Relaxed structures: Se

Hydrostatic pressure was applied to Se. The atoms and the lattice relaxed at each pressure.

Se (C2/m), at 1.5 GPa, relaxed in PBEsol (VASP):
{"group": "C2/m", "cell": {"a": 6.625, "b": 3.769, "c": 5.142, "beta": 90.85}, "sites": [["Se", "2a", 0, 0, 0], ["Se", "4i", 0.1883, 0.5, 0.6615]]}

Se (C2/m), at 3 GPa, relaxed in PBEsol (VASP):
{"group": "C2/m", "cell": {"a": 6.554, "b": 3.737, "c": 5.139, "beta": 90.68}, "sites": [["Se", "2a", 0, 0, 0], ["Se", "4i", 0.1871, 0.5, 0.662]]}

Se (C2/m), at 6 GPa, relaxed in PBEsol (VASP):
{"group": "C2/m", "cell": {"a": 6.43, "b": 3.679, "c": 5.139, "beta": 90.48}, "sites": [["Se", "2a", 0, 0, 0], ["Se", "4i", 0.185, 0.5, 0.6629]]}
